Fe2PtNi9 (P-3m1)

The starting structure is that of Ni3Fe (Pm-3m), with 1/3 of the Fe replaced by Pt in one ordered arrangement.

Method
The DFT code relaxed the cell in PBE, with the DFT code's soft PAW datasets, plane waves to 420 eV, Gaussian smearing of 0.1 eV. That geometry also served for r2SCAN. A copy was also relaxed with the machine-learned potential PET-OMat-S.

Computing times, on virtual CPUs of a shared Intel Xeon (Granite Rapids) server
Method | k-points | One run
PBE | 7×7×5 | 50 s on 4 CPUs
r2SCAN | 7×7×5 | 3.5 min on 2 CPUs
PET-OMat-S | n/a | under 1 s on 1 CPU
One run is the wall time to compute the 12-atom cell from scratch, at fixed geometry with those k-points, plus any analysis of its bands, orbitals and charges, which differs between methods.

The density of states is a broadened average over interpolated bands, and can be 20% or more from the value at the Fermi level itself. The spins were started parallel, and another order may lie lower.

Structure
The crystal is trigonal (P-3m1). Its primitive cell in fractional coordinates:
a, b, c = 5.076, 5.076, 6.198 Å; α, β, γ = 90°, 90°, 120°
Fe 0.3333 0.6667 0.1634
Fe 0.6667 0.3333 0.8366
Ni 0.3379 0.169 0.1606
Ni 0.831 0.169 0.1606
Ni 0.5 0 0.5
Ni 0 0.5 0.5
Ni 0.5 0.5 0.5
Ni 0.169 0.3379 0.8394
Ni 0.6621 0.831 0.8394
Ni 0.169 0.831 0.8394
Ni 0.831 0.6621 0.1606
Pt 0 0 0.5

Stability
At 0 K, PBE finds no imaginary vibration at the zone centre.

Properties
Property | PBE | PET-OMat-S | r2SCAN
Formation energy (eV/atom) | −0.071 | −0.072 | n/a
Spin moment per atom (μB) | 0.98 | n/a | 1.10
Volume per atom (Å³) | 11.53 | 11.41 | n/a
Bulk modulus (GPa) | 200 | 184 | n/a
Density of states within 0.4 eV of E_F (states/eV per atom) | 1.07 | n/a | 0.82
Shear modulus (GPa) | 93 | 90 | n/a
Highest phonon at Γ (cm⁻¹) | 279 | 283 | n/a

It has no band gap in PBE, and the states at the Fermi level are mainly Ni d.